Relaxed structures: AgCl

Films of AgCl with (100) faces were cut to different thicknesses. Each has the bulk's composition, and bare surfaces. The in-plane lattice was held at the bulk's, and all atoms relaxed.

AgCl (P42/mnm), relaxed in PBEsol (our DFT code):
{"group": "P4_2/mnm", "cell": {"a": 7.057, "c": 4.279}, "sites": [["Ag", "4f", 0.1823, 0.1823, 0], ["Cl", "4g", 0.1871, 0.8129, 0]]}

AgCl (P42/mnm), relaxed in LDA (CP2K):
{"group": "P4_2/mnm", "cell": {"a": 6.76, "c": 4.4}, "sites": [["Ag", "4f", 0.1863, 0.1863, 0], ["Cl", "4g", 0.1964, 0.8036, 0]]}

The (100) surface of AgCl (P42/mnm), 3.5 Å film, relaxed in PBEsol (our DFT code):
4
Lattice="7.0566 0 0 0 4.2796 0 0 0 13.9548" pbc="T T F"
Cl 1.202 0 6.446
Ag 2.359 2.14 6.828
Ag 5.888 0 7.127
Cl 4.73 2.14 7.509

The (100) surface of AgCl (P42/mnm), 3.5 Å film, relaxed in LDA (CP2K):
4
Lattice="6.7516 0 0 0 4.4049 0 0 0 13.9548" pbc="T T F"
Cl 1.207 0 6.472
Ag 2.2 2.202 6.814
Ag 5.576 0 7.141
Cl 4.583 2.202 7.483

The (100) surface of AgCl (P42/mnm), 7.1 Å film, relaxed in PBEsol (our DFT code):
8
Lattice="7.0566 0 0 0 4.2796 0 0 0 17.4833" pbc="T T F"
Cl 1.949 0 6.552
Ag 6.699 0 7.369
Ag 2.876 2.14 7.452
Cl 5.432 2.14 7.585
Cl 1.625 2.14 9.898
Ag 4.181 2.14 10.031
Ag 0.357 0 10.115
Cl 5.108 0 10.931

The (100) surface of AgCl (P42/mnm), 7.1 Å film, relaxed in LDA (CP2K):
8
Lattice="6.7516 0 0 0 4.4049 0 0 0 17.4833" pbc="T T F"
Cl 1.969 0 6.662
Ag 6.381 0 7.405
Ag 2.693 2.202 7.51
Cl 5.266 2.202 7.543
Cl 1.486 2.202 9.94
Ag 4.059 2.202 9.974
Ag 0.37 0 10.078
Cl 4.783 0 10.821

The (100) surface of AgCl (P42/mnm), 10.6 Å film, relaxed in PBEsol (our DFT code):
12
Lattice="7.0566 0 0 0 4.2796 0 0 0 21.0118" pbc="T T F"
Cl 1.673 0 6.782
Ag 2.726 2.14 7.47
Ag 6.575 0 8.011
Cl 5.215 2.14 7.953
Cl 1.259 2.14 9.935
Ag 3.754 2.14 10.202
Ag 0.226 0 10.81
Cl 4.788 0 11.077
Ag 3.047 2.14 13.001
Cl 1.687 0 13.058
Ag 6.254 0 13.542
Cl 5.202 2.14 14.229

The (100) surface of AgCl (P42/mnm), 10.6 Å film, relaxed in LDA (CP2K):
12
Lattice="6.7516 0 0 0 4.4049 0 0 0 21.0118" pbc="T T F"
Cl 1.653 0 6.951
Ag 2.536 2.202 7.57
Cl 5.051 2.202 7.935
Ag 6.233 0 8.146
Cl 1.153 2.202 10.038
Ag 3.661 2.202 10.176
Ag 0.285 0 10.836
Cl 4.528 0 10.974
Ag 2.858 2.202 12.866
Cl 1.675 0 13.077
Ag 5.912 0 13.442
Cl 5.029 2.202 14.06

The (100) surface of AgCl (P42/mnm), 14.1 Å film, relaxed in PBEsol (our DFT code):
16
Lattice="7.0566 0 0 0 4.2796 0 0 0 24.5403" pbc="T T F"
Cl 1.628 0 6.896
Ag 2.726 2.14 7.575
Ag 6.512 0 8.074
Cl 5.169 2.14 8.303
Cl 1.565 2.14 10.069
Ag 0.469 0 10.768
Ag 3.949 2.14 10.842
Cl 5.122 0 11.443
Cl 1.935 0 13.097
Ag 3.108 2.14 13.699
Ag 6.588 0 13.773
Cl 5.491 2.14 14.472
Cl 1.888 2.14 16.238
Ag 0.545 0 16.466
Ag 4.33 2.14 16.965
Cl 5.428 0 17.644

The (100) surface of AgCl (P42/mnm), 14.1 Å film, relaxed in LDA (CP2K):
16
Lattice="6.7516 0 0 0 4.4049 0 0 0 24.5403" pbc="T T F"
Cl 1.613 0 7.132
Ag 2.556 2.202 7.747
Ag 6.188 0 8.301
Cl 4.994 2.202 8.42
Cl 1.381 2.202 10.197
Ag 0.509 0 10.894
Ag 3.777 2.202 10.881
Cl 4.806 0 11.387
Cl 1.945 0 13.153
Ag 6.243 0 13.646
Ag 2.975 2.202 13.659
Cl 5.37 2.202 14.343
Cl 1.757 2.202 16.12
Ag 0.564 0 16.239
Ag 4.196 2.202 16.793
Cl 5.139 0 17.408
